Computed properties of Sb2SSeTe (P21/m)

The starting structure is that of Sb2Te3 (R-3m), with 1/3 of the Te replaced by S and 1/3 of the Te replaced by Se in one ordered arrangement.

We optimised the atoms and lattice with plane-wave PBEsol in VASP, keeping the symmetry. We then ran the hybrid HSEsol (VASP) and r2SCAN (VASP) on the result. For comparison we relaxed it with the machine-learned potential SevenNet-0.

Computing times, on virtual CPUs of a shared server
Method | k-points | One run
PBEsol (VASP) | 4×6×3 | 2.2 min on 1 CPU
r2SCAN (VASP) | 4×6×3 | 3.7 min on 1 CPU
HSEsol (VASP) | 2×4×2 | 6.5 min on 2 CPUs
SevenNet-0 | n/a | under 1 s on 1 CPU
One run is the wall time to compute the 10-atom cell from scratch, at fixed geometry with those k-points, plus any analysis of its bands, orbitals and charges, which differs between methods.

Spin-orbit coupling is left out of the properties listed below, though the crystal holds Sb and Te. The formation energy's elemental references include the S8 molecule.

The crystal is monoclinic (P21/m). Its primitive cell in POSCAR format:
Sb2SSeTe
1.0
7.0015 0 -0.0907
0 4.0518 0
-2.4588 0 9.8634
S Se Sb Te
2 2 4 2
Direct
0.9666 0.75 0.6756
0.0334 0.25 0.3244
0.751 0.75 0.9955
0.249 0.25 0.0045
0.3344 0.75 0.8096
0.1442 0.75 0.184
0.8558 0.25 0.816
0.6656 0.25 0.1904
0.5606 0.75 0.3715
0.4394 0.25 0.6285

At 0 K, PBEsol finds no imaginary vibration at the zone centre, though SevenNet-0 finds almost no stiffness against one strain.

Property | Method and value
Band gap (eV) | PBEsol gives 0.00, HSEsol gives 0.22, r2SCAN gives 0.14
Formation energy (eV/atom) | PBEsol gives −0.209, SevenNet-0 gives −0.222
Volume per atom (Å³) | PBEsol gives 27.89, SevenNet-0 gives 31.35
Bulk modulus (GPa) | PBEsol gives 28
Highest TO phonon at Γ (cm⁻¹) | PBEsol gives 249, SevenNet-0 gives 231

It has no band gap in PBEsol.